Computed properties of Ge7S3Se4 (R3m)

The starting structure is that of GeSe (Fm-3m), with 3/7 of the Se replaced by S in one ordered arrangement.

Method
VASP relaxed the cell in PBEsol, with PBE PAW potentials (S, Ge_d, Se), a 500 eV cutoff, Gaussian smearing of 0.02 eV. That geometry also served for r2SCAN (VASP). A copy was also relaxed with the machine-learned potential MACE-MPA-0.

Computing times, on virtual CPUs of a shared server
Method | k-points | One run
PBEsol (VASP) | 7×7×7 | 4.2 min on 8 CPUs
r2SCAN (VASP) | 7×7×7 | 16 min on 4 CPUs
MACE-MPA-0 | n/a | under 1 s on 1 CPU
One run is the wall time to compute the 14-atom cell from scratch, at fixed geometry with those k-points, plus any analysis of its bands, orbitals and charges, which differs between methods.

The formation energy's elemental references include the S8 molecule. In r2SCAN, the valence edge lies off the points of symmetry and was only roughly located, which at times puts the hole mass 10% or more off.

Properties
Property | Method and value
Band gap (eV) | PBEsol gives 0.28, r2SCAN gives 0.37
Formation energy (eV/atom) | PBEsol gives −0.255, MACE-MPA-0 gives −0.211
Volume per atom (Å³) | PBEsol gives 20.80, MACE-MPA-0 gives 22.46
Bulk modulus (GPa) | MACE-MPA-0 gives 38
Harmonic-mean hole mass (m_e) | r2SCAN gives 0.09

The PBEsol gap is so narrow that the bands may be crossed or inverted.

Stability
At 0 K, MACE-MPA-0 finds no imaginary vibration in a supercell of 56 atoms.

Structure
The crystal is trigonal (R3m). Its primitive cell in extended XYZ format, in Å:
14
Lattice="-3.8521 0 0 1.9261 -3.3361 0 1.9261 1.112 22.6612" pbc="T T T"
S 1.926 -1.112 11.359
S 0 -2.224 8.275
S -1.926 -1.112 1.824
Ge 0 0 0.027
Ge 0 0 19.333
Ge 1.926 -1.112 15.985
Ge 0 -2.224 12.642
Ge 0 0 9.562
Ge -1.926 -1.112 6.465
Ge 0 -2.224 3.108
Se 1.926 -1.112 21.25
Se 0 -2.224 17.896
Se 0 0 14.548
Se 0 0 5.023